Relaxed structures: SnWO5

In SnWO5, every Sn atom was replaced by V, Mo or Hf. Each began in the structure of SnWO5, and the atoms and the lattice relaxed within its symmetry.

VWO5 (Amm2), held on the lattice of SnWO5, spin-polarized, relaxed in PBEsol:
{"group": "Amm2", "cell": {"a": 3.809, "b": 3.793, "c": 13.545}, "sites": [["O", "2a", 0, 0, 0.1945], ["O", "2a", 0, 0, 0.4881], ["O", "2a", 0, 0, 0.8199], ["O", "2b", 0.5, 0, 0.3483], ["O", "2b", 0.5, 0, 0.6444], ["V", "2a", 0, 0, 0.6491], ["W", "2a", 0, 0, 0.3556]]}
